Trigonal Na3ZnF6 from first principles

This crystal was derived from Na3HgF6 (R3) by replacing Hg by Zn.

Structure relaxed by r2SCAN in our DFT code. Relaxed separately: the hybrid HSE06 (our DFT code) and PBEsol (our DFT code).

Computing times, on virtual CPUs of a shared AMD EPYC server
Method | k-points | One run
r2SCAN (our DFT code) | 7×7×7 | 59 s on 1 CPU
PBEsol (our DFT code) | 7×7×7 | 44 s on 1 CPU
r2SCAN+SOC (our DFT code) | 7×7×7 | 1.7 min on 1 CPU
HSE06 (our DFT code) | 7×7×7 | 71 s on 6 CPUs
One run is the wall time to compute the 10-atom cell from scratch, at fixed geometry with those k-points, plus any analysis of its bands, orbitals and charges, which differs between methods.

HSE06 tends to make a metal's bands too wide and its moments too large, so a GGA is often nearer to measurement. The density of states is a broadened average over interpolated bands, and can be 20% or more from the value at the Fermi level itself. A review of the runs doubts the density of states, as the average over energy may be far from the value at the Fermi level itself, and can even change the other way.

{"space_group": "R3 (No. 146, hexagonal axes)", "abc_angstrom": [5.557, 5.557, 14.247], "angles": [90, 90, 120], "sites": [["F", "9b", 0.3487, 0.0662, 0.1047], ["F", "9b", 0.3043, 0.3773, 0.2816], ["Na", "3a", 0, 0, 0.9928], ["Na", "3a", 0, 0, 0.207], ["Na", "3a", 0, 0, 0.486], ["Zn", "3a", 0, 0, 0.6995]]}

At 0 K, r2SCAN finds no imaginary vibration at the zone centre, though HSE06 finds it unstable, with imaginary vibration at the zone centre (down to 280i cm⁻¹).

Property | Method and value
Formation energy (eV/atom) | r2SCAN gives −2.550, HSE06 gives −2.328, PBEsol gives −2.328
Volume per atom (Å³) | r2SCAN gives 12.70, HSE06 gives 13.16, PBEsol gives 12.97
Bulk modulus (GPa) | PBEsol gives 45
Density of states at E_F (states/eV per atom) | r2SCAN gives 1.01, HSE06 gives 0.92, PBEsol gives 1.02
Shear modulus (GPa) | PBEsol gives 18
Debye temperature from elasticity (K) | PBEsol gives 335

It has no band gap in r2SCAN, and the states at the Fermi level are mainly F p and Zn d. It has none in HSE06 either. Local-orbital PBEsol in the program CP2K has no result, as its relaxation didn't settle in 14 steps.